Relaxed structures: Co2Pt3Cu

Films of Co2Pt3Cu were cut with (110) or (101) faces. Each has the bulk's composition, and bare surfaces. Indices refer to the conventional cell of the ordered crystal (P4/mmm). On the tetragonal axes of the simpler crystal in which Co and Cu aren't told apart, (110) is of the type {110} and (101) is of the type {301}. The in-plane lattice was held at the bulk's, and all atoms relaxed.

Co2Pt3Cu (P4/mmm), spin-polarized, relaxed in PBEsol:
{"group": "P4/mmm", "cell": {"a": 2.685, "c": 10.877}, "sites": [["Co", "2g", 0, 0, 0.1682], ["Cu", "1b", 0, 0, 0.5], ["Pt", "1c", 0.5, 0.5, 0], ["Pt", "2h", 0.5, 0.5, 0.3299]]}

The (110) surface of Co2Pt3Cu (P4/mmm), 7.6 Å film, spin-polarized, relaxed in PBEsol:
24
Lattice="10.8767 0 0 0 3.7967 0 0 0 18.6951" pbc="T T F"
Pt 3.596 0 6.501
Pt 7.28 0 6.501
Cu 5.438 1.898 6.494
Pt 0 0 6.563
Co 1.821 1.898 6.648
Co 9.056 1.898 6.648
Co 1.834 0 8.326
Co 9.042 0 8.326
Cu 5.438 0 8.358
Pt 0 1.898 8.425
Pt 3.615 1.898 8.403
Pt 7.262 1.898 8.403
Pt 0 0 10.27
Pt 3.615 0 10.292
Pt 7.262 0 10.292
Cu 5.438 1.898 10.337
Co 1.834 1.898 10.37
Co 9.042 1.898 10.37
Co 1.821 0 12.047
Co 9.056 0 12.047
Pt 0 1.898 12.133
Cu 5.438 0 12.201
Pt 3.596 1.898 12.194
Pt 7.28 1.898 12.194

The (101) surface of Co2Pt3Cu (P4/mmm), 10.4 Å film, spin-polarized, relaxed in PBEsol:
24
Lattice="11.2031 0 0 0 2.6846 0 0 0 22.5493" pbc="T T F"
Pt 7.461 1.342 6.614
Co 1.647 0 6.746
Cu 5.309 0 7.294
Pt 10.815 1.342 7.384
Pt 3.256 1.342 8.123
Co 8.775 0 8.33
Co 1.147 0 9.037
Pt 6.684 1.342 9.139
Cu 4.606 0 9.993
Pt 10.272 1.342 10.012
Co 8.144 0 10.781
Pt 2.491 1.342 10.804
Pt 6.139 1.342 11.745
Co 0.485 0 11.768
Pt 9.561 1.342 12.537
Cu 4.024 0 12.556
Pt 1.946 1.342 13.41
Co 7.483 0 13.512
Co 11.058 0 14.219
Pt 5.373 1.342 14.427
Pt 9.018 1.342 15.165
Cu 3.32 0 15.255
Co 6.983 0 15.803
Pt 1.169 1.342 15.936
